Computed properties of LiAl3Cu12 (Im-3m)

This crystal was derived from AuCu3 (Pm-3m) by replacing Au by Li, then replacing 75% of the Li by Al in an ordered pattern.

Method
Structure relaxed by r2SCAN in the program VASP. Relaxed separately: the machine-learned potential SevenNet-l3i5.

Computing times, on virtual CPUs of a shared AMD EPYC server
Method | k-points | One run
r2SCAN (VASP) | 7×7×7 | not given
r2SCAN (GPAW) | 7×7×7 | 12 min on 8 CPUs
SevenNet-l3i5 | n/a | 1.2 s on 1 CPU
One run is the wall time to compute the 16-atom cell from scratch, at fixed geometry with those k-points, plus any analysis of its bands, orbitals and charges, which differs between methods.

The density of states is a broadened average over interpolated bands, and can be 20% or more from the value at the Fermi level itself.

Properties
Property | Method and value
Formation energy (eV/atom) | r2SCAN gives −0.157, SevenNet-l3i5 gives −0.166
Volume per atom (Å³) | r2SCAN gives 11.98, SevenNet-l3i5 gives 12.37
Bulk modulus (GPa) | SevenNet-l3i5 gives 128
Density of states within 0.4 eV of E_F (states/eV per atom) | r2SCAN gives 0.28

It has no band gap in r2SCAN, and the states at the Fermi level are mainly Cu d and Cu p.

Stability
At 0 K, SevenNet-l3i5 finds no imaginary vibration at the zone centre. Its r2SCAN energy of mixing from LiCu3 and AlCu3 in the Pm-3m structure is −12 meV/atom.

Structure
{"space_group": "Im-3m (No. 229)", "abc_angstrom": [7.265, 7.265, 7.265], "angles": [90, 90, 90], "sites": [["Cu", "24h", 0, 0.2496, 0.2496], ["Al", "6b", 0, 0, 0.5], ["Li", "2a", 0, 0, 0]]}